Relaxed structures: CsRbHCl

One point defect at a time was put into CsRbHCl: H vacancy; Cs interstitial. The perfect cell has 28 atoms. Its lattice was held, and the atoms relaxed.

CsRbHCl (R3m), relaxed in r2SCAN (VASP):
{"group": "R3m", "cell": {"a": 4.596, "c": 22.843}, "sites": [["Cl", "3a", 0, 0, 0.2372], ["Cs", "3a", 0, 0, 0.0002], ["H", "3a", 0, 0, 0.7471], ["Rb", "3a", 0, 0, 0.4856]]}

CsRbHCl (R3m), relaxed in PBEsol (VASP):
{"group": "R3m", "cell": {"a": 4.535, "c": 22.514}, "sites": [["Cl", "3a", 0, 0, 0.7623], ["Cs", "3a", 0, 0, 0.9998], ["H", "3a", 0, 0, 0.2532], ["Rb", "3a", 0, 0, 0.5144]]}

A neutral H vacancy in CsRbHCl (R3m), 28-atom cell, spin-polarized, relaxed in r2SCAN (VASP):
{"group": "R3", "cell": {"a": 12.159, "c": 22.843}, "sites": [["Cl", "3a", 0, 0, 0.7625], ["Cl", "9b", 0.053, 0.8148, 0.4285], ["Cl", "9b", 0.1486, 0.4281, 0.7643], ["Cs", "3a", 0, 0, 0.0005], ["Cs", "9b", 0.0445, 0.8084, 0.6658], ["Cs", "9b", 0.1359, 0.4162, 0.002], ["H", "9b", 0.0425, 0.8091, 0.9195], ["H", "9b", 0.1427, 0.4321, 0.2521], ["Rb", "3a", 0, 0, 0.5138], ["Rb", "9b", 0.0532, 0.8031, 0.1792], ["Rb", "9b", 0.1425, 0.4311, 0.5148]]}

A neutral H vacancy in CsRbHCl (R3m), 28-atom cell, spin-polarized, relaxed in PBEsol (VASP):
{"group": "R3", "cell": {"a": 11.998, "c": 22.514}, "sites": [["Cl", "3a", 0, 0, 0.2381], ["Cl", "9b", 0.0541, 0.2384, 0.9028], ["Cl", "9b", 0.1484, 0.7197, 0.2388], ["Cs", "3a", 0, 0, 0.9994], ["Cs", "9b", 0.0531, 0.2511, 0.6644], ["Cs", "9b", 0.1417, 0.711, 0.0009], ["H", "9b", 0.0437, 0.2343, 0.4141], ["H", "9b", 0.1425, 0.709, 0.7467], ["Rb", "3a", 0, 0, 0.486], ["Rb", "9b", 0.0446, 0.2355, 0.1518], ["Rb", "9b", 0.136, 0.7199, 0.4875]]}

A neutral Cs interstitial in CsRbHCl (R3m), 28-atom cell, spin-polarized, relaxed in r2SCAN (VASP):
29
Lattice="2.2978 -6.6333 7.6145 4.5957 5.3066 7.6145 -6.8935 1.3267 7.6145" pbc="T T T"
H 0.311 -0.208 5.624
H -3.861 -0.043 5.725
H 0.588 3.223 6.426
Cs 2.518 1.262 7.506
Cs -1.577 1.368 7.52
Cs -5.46 1.558 7.452
Cs -0.024 -2.618 7.595
Cl 4.826 3.225 9.565
Cl -0.151 -5.264 9.726
Cl -2.236 -1.236 9.74
Cl 2.197 -1.401 9.942
Cl 0.564 2.431 10.043
Cl -3.929 2.901 9.96
Rb 4.193 0.715 11.317
Rb 2.455 -4.245 11.525
Rb -2.367 -3.864 11.627
Rb -4.323 0.13 11.737
Rb 2.621 4.217 11.673
Rb -1.634 3.96 11.792
Rb 0.012 -0.21 11.929
H -4.736 -2.749 13.444
H -2.058 1.13 13.451
H 2.413 0.872 13.628
H -0.613 -2.797 13.655
Cs 4.769 -1.294 14.296
Cs 0.084 2.712 15.154
Cs -2.515 -1.205 15.339
Cs 1.438 -1.551 15.681
Cl -0.399 0.309 17.686

A neutral Cs interstitial in CsRbHCl (R3m), 28-atom cell, spin-polarized, relaxed in PBEsol (VASP):
29
Lattice="2.2674 -6.5455 7.5046 4.5349 5.2364 7.5046 -6.8023 1.3091 7.5046" pbc="T T T"
H 0.292 -0.191 5.54
H -3.818 -0.077 5.675
H 0.604 3.175 6.339
Cs -5.356 1.541 7.348
Cs 2.457 1.228 7.39
Cs -1.551 1.36 7.406
Cs -0.033 -2.588 7.467
Cl 4.738 3.166 9.386
Cl -0.154 -5.163 9.592
Cl -2.21 -1.206 9.585
Cl 2.158 -1.357 9.764
Cl -3.9 2.872 9.832
Cl 0.535 2.432 9.871
Rb 4.168 0.684 11.162
Rb 2.412 -4.146 11.358
Rb -2.338 -3.792 11.456
Rb 2.576 4.183 11.489
Rb -4.285 0.136 11.559
Rb -1.626 3.913 11.64
Rb 0.01 -0.182 11.742
H -4.665 -2.748 13.274
H -2.042 1.123 13.265
H 2.405 0.81 13.439
H -0.594 -2.776 13.474
Cs 4.74 -1.304 14.148
Cs 0.093 2.658 14.947
Cs -2.47 -1.193 15.125
Cs 1.43 -1.519 15.423
Cl -0.378 0.272 17.439
